Relaxed structures: RuCo2Ni2

The amount of Mn in RuCo2Ni2 was varied, by putting it in place of one Ni atom in cells of 35, 20 and 10 atoms. In each cell the atoms and the lattice relaxed.

Mn substituting for Ni in RuCo2Ni2 (R-3m), 12.5% Mn, spin-polarized, relaxed in PBE:
{"group": "R3m", "cell": {"a": 5.131, "c": 30.907}, "sites": [["Co", "3a", 0, 0, 0.301], ["Co", "3a", 0, 0, 0.6989], ["Co", "9b", 0.1667, 0.3334, 0.635], ["Co", "9b", 0.1693, 0.3386, 0.0311], ["Mn", "3a", 0, 0, 0.0982], ["Ni", "3a", 0, 0, 0.9034], ["Ni", "9b", 0.1669, 0.3338, 0.4312], ["Ni", "9b", 0.1672, 0.3344, 0.2355], ["Ru", "3a", 0, 0, 0.4994], ["Ru", "9b", 0.0006, 0.5003, 0.5002]]}

Mn substituting for Ni in RuCo2Ni2 (R-3m), 25% Mn, spin-polarized, relaxed in PBE:
10
Lattice="-2.5589 0 0 1.2794 -2.2161 0 1.2794 -0.7387 20.5478" pbc="T T T"
Ru 1.279 -2.216 0.072
Mn -1.279 -0.739 2.09
Co 0 -1.477 4.141
Co 1.279 -2.216 6.112
Ni -1.279 -0.739 8.144
Ru 0 -1.477 10.273
Ni 1.279 -2.216 12.398
Co -1.279 -0.739 14.433
Co 0 -1.477 16.39
Ni 1.279 -2.216 18.412
